Relaxed structures: Ta2NbN3

In Ta2NbN3, every N atom was replaced by C or P. Each began in the structure of Ta2NbN3, and the atoms and the lattice relaxed within its symmetry.

Ta2NbN3 (P3m1), unstable to distortion according to a learned potential, relaxed in PBEsol (VASP):
{"group": "P3m1", "cell": {"a": 3.133, "c": 18.101}, "sites": [["N", "1a", 0, 0, 0.2856], ["N", "1a", 0, 0, 0.6188], ["N", "1a", 0, 0, 0.9528], ["N", "1c", "2/3", "1/3", 0.1178], ["N", "1c", "2/3", "1/3", 0.4513], ["N", "1c", "2/3", "1/3", 0.7851], ["Nb", "1a", 0, 0, 0.1763], ["Nb", "1a", 0, 0, 0.8433], ["Ta", "1a", 0, 0, 0.51], ["Ta", "1c", "2/3", "1/3", 0.0095], ["Ta", "1c", "2/3", "1/3", 0.3424], ["Ta", "1c", "2/3", "1/3", 0.6769]]}

Ta2NbC3 (P-6m2), relaxed in r2SCAN (VASP):
{"group": "P-6m2", "cell": {"a": 3.713, "c": 13.194}, "sites": [["C", "1b", 0, 0, 0.5], ["C", "1e", "2/3", "1/3", 0], ["C", "2g", 0, 0, 0.1659], ["C", "2i", "2/3", "1/3", 0.3333], ["Nb", "2g", 0, 0, 0.3331], ["Ta", "1a", 0, 0, 0], ["Ta", "1f", "2/3", "1/3", 0.5], ["Ta", "2i", "2/3", "1/3", 0.1669]]}

Ta2NbC3 (P-6m2), relaxed in PBEsol (VASP):
{"group": "P-6m2", "cell": {"a": 3.697, "c": 13.101}, "sites": [["C", "1b", 0, 0, 0.5], ["C", "1e", "2/3", "1/3", 0], ["C", "2g", 0, 0, 0.1662], ["C", "2i", "2/3", "1/3", 0.3333], ["Nb", "2g", 0, 0, 0.3332], ["Ta", "1a", 0, 0, 0], ["Ta", "1f", "2/3", "1/3", 0.5], ["Ta", "2i", "2/3", "1/3", 0.1669]]}

Ta2NbP3 (P3m1), unstable to distortion according to a learned potential, relaxed in PBEsol (VASP):
{"group": "P3m1", "cell": {"a": 3.338, "c": 23.254}, "sites": [["Nb", "1a", 0, 0, 0.179], ["Nb", "1a", 0, 0, 0.8459], ["P", "1a", 0, 0, 0.2824], ["P", "1a", 0, 0, 0.6159], ["P", "1a", 0, 0, 0.9493], ["P", "1c", "2/3", "1/3", 0.1156], ["P", "1c", "2/3", "1/3", 0.4489], ["P", "1c", "2/3", "1/3", 0.7826], ["Ta", "1a", 0, 0, 0.5126], ["Ta", "1c", "2/3", "1/3", 0.0125], ["Ta", "1c", "2/3", "1/3", 0.3456], ["Ta", "1c", "2/3", "1/3", 0.6796]]}

Ta2NbC3 (P3m1), held on the lattice of Ta2NbN3, relaxed in r2SCAN (VASP):
{"group": "P3m1", "cell": {"a": 3.151, "c": 18.203}, "sites": [["C", "1a", 0, 0, 0.2891], ["C", "1a", 0, 0, 0.622], ["C", "1a", 0, 0, 0.9556], ["C", "1c", "2/3", "1/3", 0.1216], ["C", "1c", "2/3", "1/3", 0.4556], ["C", "1c", "2/3", "1/3", 0.788], ["Nb", "1a", 0, 0, 0.1733], ["Nb", "1a", 0, 0, 0.8398], ["Ta", "1a", 0, 0, 0.5063], ["Ta", "1c", "2/3", "1/3", 0.0062], ["Ta", "1c", "2/3", "1/3", 0.3394], ["Ta", "1c", "2/3", "1/3", 0.6731]]}

Ta2NbC3 (P3m1), held on the lattice of Ta2NbN3, relaxed in PBEsol (VASP):
{"group": "P3m1", "cell": {"a": 3.133, "c": 18.102}, "sites": [["C", "1a", 0, 0, 0.2887], ["C", "1a", 0, 0, 0.6218], ["C", "1a", 0, 0, 0.9552], ["C", "1c", "2/3", "1/3", 0.1216], ["C", "1c", "2/3", "1/3", 0.4553], ["C", "1c", "2/3", "1/3", 0.7881], ["Nb", "1a", 0, 0, 0.1733], ["Nb", "1a", 0, 0, 0.8401], ["Ta", "1a", 0, 0, 0.5065], ["Ta", "1c", "2/3", "1/3", 0.0065], ["Ta", "1c", "2/3", "1/3", 0.3395], ["Ta", "1c", "2/3", "1/3", 0.6735]]}
